Relaxed structures: AlBNP

In AlBNP, every P atom was replaced by As or Sb. Each began in the structure of AlBNP, and the atoms and the lattice relaxed within its symmetry.

AlBNP (P3m1), unstable to distortion according to a learned potential, relaxed in r2SCAN (VASP):
{"group": "P3m1", "cell": {"a": 3.145, "c": 16.022}, "sites": [["Al", "1a", 0, 0, 0.6582], ["Al", "1c", "2/3", "1/3", 0.1633], ["Al", "1c", "2/3", "1/3", 0.8863], ["B", "1a", 0, 0, 0.0124], ["B", "1a", 0, 0, 0.2994], ["B", "1c", "2/3", "1/3", 0.4692], ["N", "1a", 0, 0, 0.1997], ["N", "1a", 0, 0, 0.9193], ["N", "1c", "2/3", "1/3", 0.0446], ["P", "1a", 0, 0, 0.5113], ["P", "1c", "2/3", "1/3", 0.3461], ["P", "1c", "2/3", "1/3", 0.7402]]}

AlBNP (P3m1), unstable to distortion according to a learned potential, relaxed in PBEsol (VASP):
{"group": "P3m1", "cell": {"a": 3.123, "c": 16.122}, "sites": [["Al", "1a", 0, 0, 0.6556], ["Al", "1c", "2/3", "1/3", 0.1636], ["Al", "1c", "2/3", "1/3", 0.8863], ["B", "1a", 0, 0, 0.0139], ["B", "1a", 0, 0, 0.2991], ["B", "1c", "2/3", "1/3", 0.4676], ["N", "1a", 0, 0, 0.2007], ["N", "1a", 0, 0, 0.9209], ["N", "1c", "2/3", "1/3", 0.0454], ["P", "1a", 0, 0, 0.5096], ["P", "1c", "2/3", "1/3", 0.3458], ["P", "1c", "2/3", "1/3", 0.7412]]}

AlBNAs (P3m1), unstable to distortion according to a learned potential, relaxed in r2SCAN (VASP):
{"group": "P3m1", "cell": {"a": 3.085, "c": 18.856}, "sites": [["Al", "1a", 0, 0, 0.6157], ["Al", "1c", "2/3", "1/3", 0.1618], ["Al", "1c", "2/3", "1/3", 0.9209], ["As", "1a", 0, 0, 0.4785], ["As", "1c", "2/3", "1/3", 0.3264], ["As", "1c", "2/3", "1/3", 0.7893], ["B", "1a", 0, 0, 0.0334], ["B", "1a", 0, 0, 0.2777], ["B", "1c", "2/3", "1/3", 0.4334], ["N", "1a", 0, 0, 0.196], ["N", "1a", 0, 0, 0.9545], ["N", "1c", "2/3", "1/3", 0.0624]]}

AlBNAs (P3m1), unstable to distortion according to a learned potential, relaxed in PBEsol (VASP):
{"group": "P3m1", "cell": {"a": 3.074, "c": 18.38}, "sites": [["Al", "1a", 0, 0, 0.6299], ["Al", "1c", "2/3", "1/3", 0.1606], ["Al", "1c", "2/3", "1/3", 0.9128], ["As", "1a", 0, 0, 0.4881], ["As", "1c", "2/3", "1/3", 0.3303], ["As", "1c", "2/3", "1/3", 0.7767], ["B", "1a", 0, 0, 0.0292], ["B", "1a", 0, 0, 0.2797], ["B", "1c", "2/3", "1/3", 0.4402], ["N", "1a", 0, 0, 0.1962], ["N", "1a", 0, 0, 0.948], ["N", "1c", "2/3", "1/3", 0.0582]]}

AlBNSb (P3m1), unstable to distortion according to a learned potential, relaxed in r2SCAN (VASP):
{"group": "P3m1", "cell": {"a": 3.248, "c": 19.747}, "sites": [["Al", "1a", 0, 0, 0.6327], ["Al", "1c", "2/3", "1/3", 0.155], ["Al", "1c", "2/3", "1/3", 0.932], ["B", "1a", 0, 0, 0.033], ["B", "1a", 0, 0, 0.2628], ["B", "1c", "2/3", "1/3", 0.4306], ["N", "1a", 0, 0, 0.185], ["N", "1a", 0, 0, 0.9591], ["N", "1c", "2/3", "1/3", 0.0601], ["Sb", "1a", 0, 0, 0.4851], ["Sb", "1c", "2/3", "1/3", 0.3199], ["Sb", "1c", "2/3", "1/3", 0.7946]]}

AlBNSb (P3m1), unstable to distortion according to a learned potential, relaxed in PBEsol (VASP):
{"group": "P3m1", "cell": {"a": 3.228, "c": 19.513}, "sites": [["Al", "1a", 0, 0, 0.643], ["Al", "1c", "2/3", "1/3", 0.1541], ["Al", "1c", "2/3", "1/3", 0.9274], ["B", "1a", 0, 0, 0.0309], ["B", "1a", 0, 0, 0.263], ["B", "1c", "2/3", "1/3", 0.4333], ["N", "1a", 0, 0, 0.1846], ["N", "1a", 0, 0, 0.9556], ["N", "1c", "2/3", "1/3", 0.0575], ["Sb", "1a", 0, 0, 0.4906], ["Sb", "1c", "2/3", "1/3", 0.3218], ["Sb", "1c", "2/3", "1/3", 0.7882]]}

AlBNAs (P3m1), held on the lattice of AlBNP, relaxed in r2SCAN (VASP):
{"group": "P3m1", "cell": {"a": 3.145, "c": 16.023}, "sites": [["Al", "1a", 0, 0, 0.6588], ["Al", "1c", "2/3", "1/3", 0.16], ["Al", "1c", "2/3", "1/3", 0.8972], ["As", "1a", 0, 0, 0.5123], ["As", "1c", "2/3", "1/3", 0.3412], ["As", "1c", "2/3", "1/3", 0.7496], ["B", "1a", 0, 0, 0.0149], ["B", "1a", 0, 0, 0.2904], ["B", "1c", "2/3", "1/3", 0.4662], ["N", "1a", 0, 0, 0.1927], ["N", "1a", 0, 0, 0.9233], ["N", "1c", "2/3", "1/3", 0.0434]]}

AlBNAs (P3m1), held on the lattice of AlBNP, relaxed in PBEsol (VASP):
{"group": "P3m1", "cell": {"a": 3.122, "c": 16.124}, "sites": [["Al", "1a", 0, 0, 0.6557], ["Al", "1c", "2/3", "1/3", 0.1604], ["Al", "1c", "2/3", "1/3", 0.8975], ["As", "1a", 0, 0, 0.5105], ["As", "1c", "2/3", "1/3", 0.3408], ["As", "1c", "2/3", "1/3", 0.7513], ["B", "1a", 0, 0, 0.0168], ["B", "1a", 0, 0, 0.2896], ["B", "1c", "2/3", "1/3", 0.4642], ["N", "1a", 0, 0, 0.1933], ["N", "1a", 0, 0, 0.9254], ["N", "1c", "2/3", "1/3", 0.0446]]}
